Crystal record: Li2CdSiSeSTe2 (Cm)

Li2CdSiSeSTe2 was built from Cu2CdSiSe2Te2 (Fmm2) by replacing Cu by Li, then replacing 50% of the Se by S in an ordered pattern.

Method
The geometry is from r2SCAN (our DFT code, 500 eV cutoff) under symmetry constraints. Single-point runs followed with the hybrid HSE06 (our DFT code). Values from PBEsol (our DFT code) follow a separate relaxation.

Computing times, on virtual CPUs of a shared AMD EPYC server
Method | k-points | One run
r2SCAN (our DFT code) | 5×5×5 | 90 s on 1 CPU
PBEsol (our DFT code) | 5×5×5 | 60 s on 1 CPU
r2SCAN+D3(BJ) (our DFT code) | 5×5×5 | 41 s on 1 CPU
TASK (GPAW) | 5×5×5 | not given
HISS (our DFT code) | 3×3×3 | 60 s on 1 CPU
HSE06 (our DFT code) | 3×3×3 | 53 s on 1 CPU
One run is the wall time to compute the 8-atom cell from scratch, at fixed geometry with those k-points, plus any analysis of its bands, orbitals and charges, which differs between methods.

Spin-orbit coupling is left out of the properties listed below, though the crystal holds Te. The formation energy's elemental references include the S8 molecule.

Properties
Property | r2SCAN | HSE06 | PBEsol
Band gap (eV) | 1.26 | 1.73 | 0.82
Formation energy (eV/atom) | −0.819 | n/a | −0.667
Volume per atom (Å³) | 26.14 | n/a | 25.40
Bulk modulus (GPa) | n/a | n/a | 34
Shear modulus (GPa) | n/a | n/a | 13

In r2SCAN the gap is direct; the valence edge is mainly Te p.

Stability
At 0 K, r2SCAN finds no imaginary vibration at the zone centre, though the machine-learned potential SevenNet-0+D3(BJ) finds it unstable, with imaginary vibration in a supercell of 64 atoms (down to 26i cm⁻¹).

Structure
The crystal is monoclinic (Cm). Its primitive cell in fractional coordinates:
a, b, c = 7.314, 7.228, 5.951 Å; α, β, γ = 66.6°, 64.49°, 48.31°
Si 0.2829 0.2688 0.7171
Li 0.4991 0.4834 0.0252
Li 0.9748 0.0077 0.5009
S 0.6023 0.1643 0.3977
Se 0.1801 0.6086 0.8199
Cd 0.7706 0.7697 0.2294
Te 0.366 0.9185 0.0852
Te 0.9148 0.3696 0.634